Relaxed structures: Cu3PSe4

The amount of Hg in Cu3PSe4 was varied, by putting it in place of one Cu atom (site 1 of 2) in cells of 32 and 16 atoms. In each cell the atoms and the lattice relaxed.

Cu3PSe4 (Pmn21), relaxed in GAM (VASP):
{"group": "Pmn2_1", "cell": {"a": 7.958, "b": 6.87, "c": 6.567}, "sites": [["Cu", "2a", 0, 0.8547, 0.9971], ["Cu", "4b", 0.2461, 0.678, 0.4875], ["P", "2a", 0, 0.1758, 0.4969], ["Se", "2a", 0, 0.1839, 0.1551], ["Se", "2a", 0, 0.8698, 0.6137], ["Se", "4b", 0.2314, 0.3304, 0.6097]]}

Cu3PSe4 (Pmn21), relaxed in r2SCAN+SOC (our DFT code):
{"group": "Pmn2_1", "cell": {"a": 7.681, "b": 6.665, "c": 6.377}, "sites": [["Cu", "2a", 0, 0.8463, 0.9973], ["Cu", "4b", 0.2466, 0.6758, 0.4873], ["P", "2a", 0, 0.1725, 0.4964], ["Se", "2a", 0, 0.1787, 0.1398], ["Se", "2a", 0, 0.8545, 0.6204], ["Se", "4b", 0.2426, 0.3361, 0.6144]]}

Cu3PSe4 (Pmn21), relaxed in PBEsol+D3 (SIESTA):
{"group": "Pmn2_1", "cell": {"a": 7.587, "b": 6.593, "c": 6.319}, "sites": [["Cu", "2a", 0, 0.846, 0.0024], ["Cu", "4b", 0.2444, 0.6802, 0.4841], ["P", "2a", 0, 0.1732, 0.4973], ["Se", "2a", 0, 0.1799, 0.1359], ["Se", "2a", 0, 0.8518, 0.6271], ["Se", "4b", 0.2469, 0.3417, 0.6133]]}

Hg substituting for Cu (site 1 of 2) in Cu3PSe4 (Pmn21), 8.33% Hg, relaxed in r2SCAN (our DFT code):
32
Lattice="0 6.6802 6.4064 0 -6.692 6.4188 7.8509 0.0059 -6.4126" pbc="T T T"
Se 3.914 0.984 -0.789
Se 5.858 -2.212 -0.707
P 3.977 -1.139 0.016
Cu 5.818 -4.507 0.106
Cu 5.842 2.113 0.092
Se 3.917 -1.188 2.301
Se 3.934 5.498 2.295
Se 5.875 -4.47 2.478
Se 1.976 2.216 2.472
Se 5.874 2.231 2.46
Se 0 -1.036 2.687
Cu 3.922 -5.667 3.225
Cu 5.891 -2.184 3.199
Cu 3.929 1.019 3.219
Cu 1.96 4.503 3.193
Cu 2.004 -2.21 3.306
P 0 1.207 3.254
Cu 5.847 4.476 3.299
Se 0 -5.242 5.473
Se 5.651 -2.346 5.587
Se 3.937 0.978 5.624
Se 0 1.235 5.567
Se 2.2 4.341 5.581
Se 1.993 -2.218 5.706
P 3.873 -1.145 6.429
Hg 0 5.658 6.444
Cu 2.033 -4.513 6.519
Cu 0 -0.998 6.477
Cu 2.009 2.108 6.504
Se 0 -1.022 8.887
Se 1.976 2.225 8.873
P 0 1.183 9.566

Hg substituting for Cu (site 1 of 2) in Cu3PSe4 (Pmn21), 8.33% Hg, relaxed in PBEsol (our DFT code):
32
Lattice="0 6.6216 6.3565 0 -6.6336 6.3691 7.7922 0.006 -6.3628" pbc="T T T"
Se 3.889 1.007 -0.787
Se 5.83 -2.206 -0.706
P 3.943 -1.126 0.015
Cu 5.769 -4.469 0.105
Cu 5.805 2.095 0.09
Se 3.89 -1.184 2.309
Se 3.903 5.443 2.303
Se 5.81 2.219 2.438
Se 5.813 -4.425 2.457
Se 1.979 2.203 2.451
Se 0 -1.048 2.661
Cu 3.893 -5.627 3.208
Cu 5.853 -2.162 3.179
Cu 3.899 1.001 3.202
P 0 1.197 3.221
Cu 1.939 4.465 3.172
Cu 1.987 -2.189 3.284
Cu 5.805 4.438 3.278
Se 0 -5.171 5.442
Se 5.632 -2.335 5.538
Se 0 1.213 5.539
Se 2.16 4.293 5.532
Se 3.903 1.001 5.576
Se 1.962 -2.212 5.657
P 3.849 -1.132 6.378
Cu 0 -1.004 6.412
Hg 0 5.631 6.39
Cu 2.023 -4.475 6.468
Cu 1.987 2.089 6.453
Se 0 -1.036 8.796
Se 1.982 2.213 8.8
P 0 1.173 9.48

Hg substituting for Cu (site 1 of 2) in Cu3PSe4 (Pmn21), 8.33% Hg, relaxed in GAM (VASP):
32
Lattice="0 6.8424 6.6179 0 -6.8177 6.5922 8.2444 -0.0124 -6.605" pbc="T T T"
Se 6.167 -2.166 -0.679
Se 4.117 0.922 -0.734
P 4.25 -1.204 -0.012
Cu 6.187 -4.632 0.069
Cu 6.107 2.121 0.153
Se 4.116 -1.262 2.243
Se 4.128 5.568 2.256
Se 6.378 -4.579 2.577
Se 1.867 2.251 2.59
Se 6.35 2.278 2.599
Se 0 -0.858 2.748
Cu 6.204 -2.167 3.223
Cu 2.04 4.663 3.236
Cu 4.162 -5.899 3.373
Cu 2.022 -2.17 3.401
Cu 4.082 0.931 3.385
P 0 1.27 3.403
Cu 6.222 4.66 3.414
Se 0 -5.42 5.532
Se 5.631 -2.388 5.713
Se 0 1.475 5.654
Se 2.614 4.442 5.726
Se 2.077 -2.154 5.926
Se 4.127 0.934 5.871
Hg 0 5.387 6.526
P 3.994 -1.191 6.593
Cu 2.058 -4.62 6.674
Cu 0 -0.833 6.677
Cu 2.138 2.134 6.758
Se 0 -0.834 9.201
Se 1.894 2.291 9.204
P 0 1.302 9.93

Hg substituting for Cu (site 1 of 2) in Cu3PSe4 (Pmn21), 8.33% Hg, relaxed in HSE06 (our DFT code):
32
Lattice="0 6.7079 6.4349 0 -6.7243 6.452 7.9003 0.0082 -6.4434" pbc="T T T"
Se 3.936 0.932 -0.782
Se 5.86 -2.213 -0.699
P 4 -1.161 0.015
Cu 5.85 -4.54 0.117
Cu 5.864 2.102 0.096
Se 3.941 -1.216 2.266
Se 3.959 5.501 2.257
Se 5.958 -4.5 2.52
Se 1.943 2.216 2.512
Se 5.952 2.221 2.49
Se 0 -0.988 2.683
Cu 3.95 -5.72 3.232
Cu 5.939 -2.166 3.217
Cu 3.951 0.996 3.223
Cu 1.961 4.55 3.209
Cu 2.006 -2.208 3.317
P 0 1.227 3.265
Cu 5.894 4.508 3.308
Se 0 -5.294 5.478
Se 0 1.277 5.542
Se 5.673 -2.333 5.642
Se 2.227 4.383 5.633
Se 2.04 -2.221 5.745
Se 3.965 0.924 5.662
P 3.9 -1.169 6.459
Cu 0 -0.96 6.494
Cu 2.036 2.094 6.539
Hg 0 5.684 6.47
Cu 2.05 -4.549 6.56
Se 0 -0.957 8.938
Se 1.949 2.213 8.934
P 0 1.203 9.624

Hg substituting for Cu (site 1 of 2) in Cu3PSe4 (Pmn21), 8.33% Hg, relaxed in PBEsol+D3 (SIESTA):
32
Lattice="0 6.5784 6.3539 0 -6.5765 6.3521 7.7693 -0.0009 -6.353" pbc="T T T"
Se 3.881 1.019 -0.811
Se 5.825 -2.204 -0.69
P 3.927 -1.112 0.01
Cu 5.736 -4.464 0.124
Cu 5.785 2.076 0.091
Se 3.867 -1.217 2.303
Se 3.903 5.361 2.304
Se 5.768 2.2 2.432
Se 5.778 -4.387 2.463
Se 1.991 2.191 2.463
Se 0 -1.061 2.617
Cu 3.881 -5.621 3.184
Cu 5.838 -2.129 3.197
Cu 3.888 0.957 3.185
P 0 1.187 3.206
Cu 1.931 4.448 3.198
Cu 1.966 -2.18 3.304
Cu 5.804 4.397 3.305
Se 0 -5.03 5.407
Se 5.669 -2.29 5.549
Se 3.888 1.02 5.542
Se 0 1.225 5.524
Se 2.101 4.287 5.55
Se 1.944 -2.203 5.663
P 3.842 -1.111 6.363
Cu 0 -0.985 6.387
Cu 1.984 2.077 6.444
Hg 0 5.71 6.368
Cu 2.033 -4.464 6.477
Se 0 -1.048 8.766
Se 2.001 2.201 8.785
P 0 1.167 9.434

Hg substituting for Cu (site 1 of 2) in Cu3PSe4 (Pmn21), 16.7% Hg, relaxed in r2SCAN (our DFT code):
16
Lattice="0 -0.0245 6.4114 0 -6.6572 0.0257 8.0973 0 0" pbc="T T T"
P 4.049 -1.135 0.017
Cu 2.113 -4.544 0.115
Cu 5.984 -4.544 0.115
Hg 0 -0.977 0.085
Se 4.049 -1.219 2.295
Se 2.117 -4.498 2.487
Se 5.98 -4.498 2.487
Se 0 -1.057 2.761
Cu 4.049 -5.665 3.239
P 0 -5.4 3.192
Cu 2.069 -2.221 3.208
Cu 6.028 -2.221 3.208
Se 0 -5.155 5.528
Se 4.049 -5.696 5.646
Se 2.249 -2.302 5.624
Se 5.849 -2.302 5.624

Hg substituting for Cu (site 1 of 2) in Cu3PSe4 (Pmn21), 16.7% Hg, relaxed in PBEsol (our DFT code):
16
Lattice="0 -0.0263 6.3679 0 -6.6149 0.0275 8.0031 0 0" pbc="T T T"
P 4.002 -1.116 0.019
Cu 2.088 -4.51 0.115
Cu 5.915 -4.51 0.115
Hg 0 -0.953 0.079
Se 4.002 -1.221 2.307
Se 2.11 -4.463 2.469
Se 5.894 -4.463 2.469
Se 0 -1.069 2.723
Cu 4.002 -5.655 3.229
P 0 -5.363 3.157
Cu 2.038 -2.208 3.194
Cu 5.965 -2.208 3.194
Se 0 -5.123 5.51
Se 4.002 -5.628 5.601
Se 2.199 -2.308 5.578
Se 5.804 -2.308 5.578

Hg substituting for Cu (site 1 of 2) in Cu3PSe4 (Pmn21), 16.7% Hg, relaxed in GAM (VASP):
16
Lattice="0 0.0043 6.6473 0 -6.8498 -0.004 8.3901 0 0" pbc="T T T"
Hg 0 -1.15 -0.001
Cu 2.184 -4.751 0.147
Cu 6.206 -4.751 0.147
Se 4.195 -1.236 2.254
Se 1.982 -4.614 2.602
Se 6.408 -4.614 2.602
Se 0 -0.887 2.903
Cu 4.195 -5.824 3.33
Cu 2.137 -2.222 3.271
Cu 6.253 -2.222 3.271
P 0 -5.532 3.388
Se 0 -5.179 5.61
Se 2.466 -2.323 5.841
Se 5.924 -2.323 5.841
Se 4.195 -5.935 5.871
P 4.195 -1.199 6.638

Hg substituting for Cu (site 1 of 2) in Cu3PSe4 (Pmn21), 16.7% Hg, relaxed in r2SCAN+SOC (our DFT code):
16
Lattice="0 -0.0231 6.4125 0 -6.6598 0.0242 8.0857 0 0" pbc="T T T"
P 4.043 -1.132 0.018
Cu 2.108 -4.543 0.113
Cu 5.977 -4.543 0.113
Hg 0 -0.98 0.087
Se 4.043 -1.216 2.298
Se 2.113 -4.497 2.486
Se 5.973 -4.497 2.486
Se 0 -1.058 2.749
Cu 4.043 -5.665 3.239
P 0 -5.404 3.19
Cu 2.065 -2.22 3.21
Cu 6.02 -2.22 3.21
Se 0 -5.175 5.531
Se 4.043 -5.694 5.645
Se 2.237 -2.299 5.626
Se 5.849 -2.299 5.626

Hg substituting for Cu (site 1 of 2) in Cu3PSe4 (Pmn21), 16.7% Hg, relaxed in HSE06 (our DFT code):
16
Lattice="0 -0.0252 6.4604 0 -6.7033 0.0264 8.0973 0 0" pbc="T T T"
P 4.049 -1.147 0.014
Cu 2.119 -4.585 0.132
Cu 5.978 -4.585 0.132
Hg 0 -0.976 0.081
Se 4.049 -1.232 2.264
Se 2.08 -4.529 2.526
Se 6.017 -4.529 2.526
Se 0 -1.004 2.748
P 0 -5.43 3.23
Cu 2.062 -2.222 3.23
Cu 6.035 -2.222 3.23
Cu 4.049 -5.729 3.256
Se 0 -5.224 5.551
Se 4.049 -5.788 5.697
Se 2.261 -2.3 5.684
Se 5.836 -2.3 5.684

Hg substituting for Cu (site 1 of 2) in Cu3PSe4 (Pmn21), 16.7% Hg, relaxed in PBEsol+D3 (SIESTA):
16
Lattice="0 -0.032 6.3315 0 -6.4889 0.0338 8.0531 0 0" pbc="T T T"
P 4.027 -1.066 0.026
Hg 0 -0.823 0.046
Cu 2.087 -4.435 0.128
Cu 5.966 -4.435 0.128
Se 4.027 -1.324 2.299
Se 2.156 -4.432 2.471
Se 5.897 -4.432 2.471
Se 0 -1.099 2.666
P 0 -5.258 3.085
Cu 4.027 -5.654 3.239
Cu 2.025 -2.183 3.201
Cu 6.029 -2.183 3.201
Se 0 -4.909 5.442
Se 4.027 -5.456 5.577
Se 2.171 -2.224 5.575
Se 5.882 -2.224 5.575
